Tetragonal LaAg2GeSb from first principles

This crystal was derived from LaPd2GeSb (P4/nmm) by replacing Pd by Ag.

VASP relaxed the cell in r2SCAN, with PBE PAW potentials (Ge_d, Ag, Sb, La), a 500 eV cutoff, Gaussian smearing of 0.1 eV. A copy was also relaxed with PBEsol (VASP) and the machine-learned potential MACE-MPA-0.

Computing times, on virtual CPUs of a shared Intel Xeon server
Method | k-points | One run
r2SCAN (VASP) | 7×7×3 | not given
r2SCAN (GPAW) | 7×7×3 | 18 min on 8 CPUs
PBEsol (VASP) | 7×7×3 | not given
SCAN (VASP) | 7×7×3 | not given
HSE06 (VASP) | 8×8×4 | not given
MACE-MPA-0 | n/a | under 1 s on 1 CPU
One run is the wall time to compute the 10-atom cell from scratch, at fixed geometry with those k-points, plus any analysis of its bands, orbitals and charges, which differs between methods. HSE06 (VASP) takes its exact exchange from every second k-point along each axis.

A machine-learned potential finds that this structure, once disturbed, distorts and gains at least 11 meV per atom. The density of states is a broadened average over interpolated bands, and can be 20% or more from the value at the Fermi level itself.

The crystal is tetragonal (P4/nmm). Its primitive cell in JSON:
{"lattice_angstrom": [[4.5197, 0.0, 0.0], [0.0, 4.5197, 0.0], [0.0, 0.0, 11.4112]], "species": ["Ge", "Ge", "Ag", "Ag", "Ag", "Ag", "Sb", "Sb", "La", "La"], "fractional": [[0.0, 0.0, 0.5], [0.5, 0.5, 0.5], [0.0, 0.0, 0.0], [0.5, 0.5, 0.0], [0.5, 0.0, 0.6152], [0.0, 0.5, 0.3848], [0.5, 0.0, 0.8501], [0.0, 0.5, 0.1499], [0.5, 0.0, 0.268], [0.0, 0.5, 0.732]]}

Formation energy (eV/atom): r2SCAN gives −0.519, PBEsol gives −0.494, MACE-MPA-0 gives −0.479
Volume per atom (Å³): r2SCAN gives 23.31, PBEsol gives 22.43, MACE-MPA-0 gives 23.61
Density of states at E_F (states/eV per atom): r2SCAN gives 0.12, PBEsol gives 0.15
Highest phonon at Γ (cm⁻¹): PBEsol gives 196, MACE-MPA-0 gives 184

It has no band gap in r2SCAN. It has none in HSE06 either. With 10×10×4 k-points in place of 7×7×3, r2SCAN gives a density of states at E_F of 0.18 states/eV per atom.

At 0 K, PBEsol finds it unstable, with imaginary vibration at the zone centre (down to 60i cm⁻¹).